Relaxed structures: Ga3PSb2

In Ga3PSb2, every Ga atom was replaced by Al or In. Each began in the structure of Ga3PSb2, and the atoms and the lattice relaxed within its symmetry.

Al3PSb2 (Imm2), relaxed in r2SCAN+D3(BJ) (VASP):
{"group": "Imm2", "cell": {"a": 4.18, "b": 12.545, "c": 5.904}, "sites": [["Al", "2a", 0, 0, 0.9657], ["Al", "4d", 0, 0.3472, 0.0178], ["P", "2b", 0, 0.5, 0.2533], ["Sb", "4d", 0, 0.1647, 0.2477]]}

In3PSb2 (Imm2), relaxed in r2SCAN+D3(BJ) (VASP):
{"group": "Imm2", "cell": {"a": 4.458, "b": 13.377, "c": 6.289}, "sites": [["In", "2a", 0, 0, 0.9706], ["In", "4d", 0, 0.3458, 0.0151], ["P", "2b", 0, 0.5, 0.2537], ["Sb", "4d", 0, 0.1653, 0.2477]]}

Al3PSb2 (Imm2), held on the lattice of Ga3PSb2, relaxed in r2SCAN+D3(BJ) (VASP):
{"group": "Imm2", "cell": {"a": 4.156, "b": 12.46, "c": 5.866}, "sites": [["Al", "2a", 0, 0, 0.0347], ["Al", "4d", 0, 0.3473, 0.9822], ["P", "2b", 0, 0.5, 0.746], ["Sb", "4d", 0, 0.1646, 0.7525]]}
